Relaxed structures from a DFT study of 2H-WS2 (P63/mmc) with Nb on 2% of the W sites (3.7×10²⁰ cm⁻³); bulk layered crystal, periodic array of neutral dopants, at the undoped r2SCAN+rVV10 lattice

They can include metastable forms, forms that only their symmetry keeps from distorting, and reference structures, such as a clean host or a free molecule. Many lattices were held, and may come from another functional.

A doped cell (1 Nb, 100 S and 49 W atoms), relaxed in r2SCAN+rVV10 on the undoped crystal's lattice:
150
Lattice="0 0 12.4942 7.9262 13.7286 0 -7.9262 13.7286 0" pbc="T T T"
S -1.62 22.861 1.544
S 1.62 22.861 1.544
S 0 25.667 1.544
S 0 3.664 1.558
S -1.583 6.405 1.558
S 1.583 6.405 1.558
S -3.159 9.149 1.559
S 0 9.15 1.557
S 3.159 9.149 1.559
S -4.756 11.898 1.564
S -1.585 11.898 1.559
S 1.585 11.898 1.559
S 4.756 11.898 1.564
S -3.17 14.644 1.559
S 0 14.644 1.559
S 3.17 14.644 1.559
S -6.338 14.655 1.559
S 6.338 14.655 1.559
S -4.758 17.391 1.557
S -1.586 17.389 1.559
S 1.586 17.389 1.559
S 4.758 17.391 1.557
S -3.179 20.127 1.559
S 0 20.136 1.564
S 3.179 20.127 1.559
W 0 1.837 3.124
W -1.583 4.577 3.124
W 1.583 4.577 3.124
W -3.164 7.318 3.124
W 0 7.32 3.124
W 3.164 7.318 3.124
W -4.742 10.061 3.124
W -1.58 10.065 3.124
W 1.58 10.065 3.124
W 4.742 10.061 3.124
W -6.34 12.828 3.124
W -3.171 12.813 3.124
W 0 12.813 3.124
W 3.171 12.813 3.124
W 6.34 12.828 3.124
W -4.755 15.565 3.124
W -1.585 15.559 3.124
W 1.585 15.559 3.124
W 4.755 15.565 3.124
W -3.175 18.301 3.124
W 0 18.305 3.124
W 3.175 18.301 3.124
W -1.598 21.042 3.124
W 1.598 21.042 3.124
Nb 0 23.796 3.124
S 0 3.664 4.69
S -1.583 6.405 4.69
S 1.583 6.405 4.69
S -3.159 9.149 4.689
S 0 9.15 4.69
S 3.159 9.149 4.689
S -4.756 11.898 4.683
S -1.585 11.898 4.688
S 1.585 11.898 4.688
S 4.756 11.898 4.683
S -3.17 14.644 4.688
S 0 14.644 4.688
S 3.17 14.644 4.688
S -6.338 14.655 4.689
S 6.338 14.655 4.689
S -4.758 17.391 4.69
S -1.586 17.389 4.688
S 1.586 17.389 4.688
S 4.758 17.391 4.69
S -3.179 20.127 4.689
S 0 20.136 4.683
S 3.179 20.127 4.689
S -1.62 22.861 4.703
S 1.62 22.861 4.703
S 0 25.667 4.703
S 0 1.83 7.805
S -1.585 4.576 7.806
S 1.585 4.576 7.806
S -3.171 7.322 7.805
S 0 7.322 7.806
S 3.171 7.322 7.805
S -4.756 10.068 7.805
S -1.585 10.068 7.805
S 1.585 10.068 7.805
S 4.756 10.068 7.805
S -6.341 12.813 7.805
S -3.171 12.813 7.805
S 0 12.813 7.805
S 3.171 12.813 7.805
S 6.341 12.813 7.805
S -4.756 15.559 7.805
S -1.585 15.559 7.805
S 1.585 15.559 7.805
S 4.756 15.559 7.805
S -3.17 18.305 7.805
S 0 18.305 7.805
S 3.17 18.305 7.805
S -1.585 21.051 7.805
S 1.585 21.051 7.805
S 0 23.796 7.804
W 0 3.661 9.371
W -1.586 6.407 9.371
W 1.586 6.407 9.371
W -3.171 9.153 9.371
W 0 9.153 9.371
W 3.171 9.153 9.371
W -4.756 11.898 9.371
W -1.585 11.898 9.371
W 1.585 11.898 9.371
W 4.756 11.898 9.371
W -6.341 14.643 9.371
W -3.17 14.644 9.371
W 0 14.644 9.371
W 3.17 14.644 9.371
W 6.341 14.643 9.371
W -4.755 17.389 9.371
W -1.585 17.39 9.371
W 1.585 17.39 9.371
W 4.755 17.389 9.371
W -3.17 20.136 9.371
W 0 20.135 9.371
W 3.17 20.136 9.371
W -1.585 22.881 9.371
W 1.585 22.881 9.371
W 0 25.626 9.371
S 0 1.83 10.936
S -1.585 4.576 10.936
S 1.585 4.576 10.936
S -3.171 7.322 10.936
S 0 7.322 10.936
S 3.171 7.322 10.936
S -4.756 10.068 10.936
S -1.585 10.068 10.936
S 1.585 10.068 10.936
S 4.756 10.068 10.936
S -6.341 12.813 10.936
S -3.171 12.813 10.936
S 0 12.813 10.936
S 3.171 12.813 10.936
S 6.341 12.813 10.936
S -4.756 15.559 10.936
S -1.585 15.559 10.936
S 1.585 15.559 10.936
S 4.756 15.559 10.936
S -3.17 18.305 10.936
S 0 18.305 10.936
S 3.17 18.305 10.936
S -1.585 21.051 10.936
S 1.585 21.051 10.936
S 0 23.796 10.937
